Relaxed structures: CsCdF3

In CsCdF3, one Cd atom in 7 was replaced by Mg, Al or Hg. All runs used one cell of 35 atoms, in which the atoms and the lattice relaxed.

Mg substituting for Cd in CsCdF3 (Pm-3m), 1 in 7, relaxed in r2SCAN (VASP):
{"group": "R-3", "cell": {"a": 16.599, "c": 7.687}, "sites": [["Cd", "18f", 0.045, 0.8122, 0.6759], ["Cs", "3b", 0, 0, 0.5], ["Cs", "18f", 0.0475, 0.8092, 0.1676], ["F", "9d", 0, 0.5, 0.5], ["F", "18f", 0.0217, 0.9119, 0.847], ["F", "18f", 0.0229, 0.4058, 0.8275], ["F", "18f", 0.0714, 0.2122, 0.5007], ["Mg", "3a", 0, 0, 0]]}

Mg substituting for Cd in CsCdF3 (Pm-3m), 1 in 7, relaxed in PBEsol (Quantum ESPRESSO):
{"group": "R-3", "cell": {"a": 16.533, "c": 7.657}, "sites": [["Cd", "18f", 0.0452, 0.8121, 0.6754], ["Cs", "3b", 0, 0, 0.5], ["Cs", "18f", 0.0475, 0.8093, 0.1674], ["F", "9d", 0, 0.5, 0.5], ["F", "18f", 0.0218, 0.9113, 0.846], ["F", "18f", 0.0232, 0.4059, 0.8279], ["F", "18f", 0.0713, 0.2122, 0.5008], ["Mg", "3a", 0, 0, 0]]}

Al substituting for Cd in CsCdF3 (Pm-3m), 1 in 7, relaxed in r2SCAN (VASP):
{"group": "R-3", "cell": {"a": 16.704, "c": 7.735}, "sites": [["Al", "3a", 0, 0, 0], ["Cd", "18f", 0.0464, 0.8119, 0.6726], ["Cs", "3b", 0, 0, 0.5], ["Cs", "18f", 0.0478, 0.8081, 0.1682], ["F", "9d", 0, 0.5, 0.5], ["F", "18f", 0.0199, 0.9213, 0.8624], ["F", "18f", 0.0259, 0.4083, 0.8285], ["F", "18f", 0.0696, 0.2096, 0.5015]]}

Al substituting for Cd in CsCdF3 (Pm-3m), 1 in 7, relaxed in PBEsol (Quantum ESPRESSO):
{"group": "R-3", "cell": {"a": 16.631, "c": 7.704}, "sites": [["Al", "3a", 0, 0, 0], ["Cd", "18f", 0.0467, 0.8117, 0.6717], ["Cs", "3b", 0, 0, 0.5], ["Cs", "18f", 0.0479, 0.8084, 0.1677], ["F", "9d", 0, 0.5, 0.5], ["F", "18f", 0.0202, 0.9208, 0.8613], ["F", "18f", 0.0266, 0.409, 0.829], ["F", "18f", 0.0693, 0.2094, 0.502]]}

Hg substituting for Cd in CsCdF3 (Pm-3m), 1 in 7, relaxed in r2SCAN (VASP):
{"group": "R-3", "cell": {"a": 16.847, "c": 7.799}, "sites": [["Cd", "18f", 0.0485, 0.8086, 0.6634], ["Cs", "3b", 0, 0, 0.5], ["Cs", "18f", 0.0475, 0.81, 0.166], ["F", "9d", 0, 0.5, 0.5], ["F", "18f", 0.0242, 0.4044, 0.8356], ["F", "18f", 0.0244, 0.9026, 0.8287], ["F", "18f", 0.0715, 0.2152, 0.4999], ["Hg", "3a", 0, 0, 0]]}

Hg substituting for Cd in CsCdF3 (Pm-3m), 1 in 7, relaxed in PBEsol (Quantum ESPRESSO):
{"group": "R-3", "cell": {"a": 16.772, "c": 7.765}, "sites": [["Cd", "18f", 0.0485, 0.8086, 0.6634], ["Cs", "3b", 0, 0, 0.5], ["Cs", "18f", 0.0475, 0.8101, 0.166], ["F", "9d", 0, 0.5, 0.5], ["F", "18f", 0.0241, 0.4043, 0.8356], ["F", "18f", 0.0244, 0.9026, 0.8287], ["F", "18f", 0.0715, 0.2152, 0.4999], ["Hg", "3a", 0, 0, 0]]}
